Relaxed structures: Hf5Fe4Cu

In Hf5Fe4Cu, every Hf atom was replaced by Sc or Ta. Each began in the structure of Hf5Fe4Cu, and the atoms and the lattice relaxed within its symmetry.

Hf5Fe4Cu (P4/mmm), relaxed in HSE06:
{"group": "P4/mmm", "cell": {"a": 3.134, "c": 15.996}, "sites": [["Cu", "1d", 0.5, 0.5, 0.5], ["Fe", "2h", 0.5, 0.5, 0.098], ["Fe", "2h", 0.5, 0.5, 0.2942], ["Hf", "1a", 0, 0, 0], ["Hf", "2g", 0, 0, 0.196], ["Hf", "2g", 0, 0, 0.3929]]}

Ta5Fe4Cu (P4/mmm), spin-polarized, relaxed in HSE06 (doubtful):
{"group": "P4/mmm", "cell": {"a": 3.123, "c": 15.421}, "sites": [["Cu", "1d", 0.5, 0.5, 0.5], ["Fe", "2h", 0.5, 0.5, 0.1001], ["Fe", "2h", 0.5, 0.5, 0.302], ["Ta", "1a", 0, 0, 0], ["Ta", "2g", 0, 0, 0.2013], ["Ta", "2g", 0, 0, 0.4]]}

Ta5Fe4Cu (P4/mmm), held on the lattice of Hf5Fe4Cu, spin-polarized, relaxed in PBEsol:
{"group": "P4/mmm", "cell": {"a": 3.094, "c": 15.859}, "sites": [["Cu", "1d", 0.5, 0.5, 0.5], ["Fe", "2h", 0.5, 0.5, 0.0985], ["Fe", "2h", 0.5, 0.5, 0.2956], ["Ta", "1a", 0, 0, 0], ["Ta", "2g", 0, 0, 0.1969], ["Ta", "2g", 0, 0, 0.3925]]}

Ta5Fe4Cu (P4/mmm), held on the lattice of Hf5Fe4Cu, spin-polarized, relaxed in HSE06 (doubtful):
{"group": "P4/mmm", "cell": {"a": 3.133, "c": 15.999}, "sites": [["Cu", "1d", 0.5, 0.5, 0.5], ["Fe", "2h", 0.5, 0.5, 0.0996], ["Fe", "2h", 0.5, 0.5, 0.3002], ["Ta", "1a", 0, 0, 0], ["Ta", "2g", 0, 0, 0.2008], ["Ta", "2g", 0, 0, 0.3995]]}
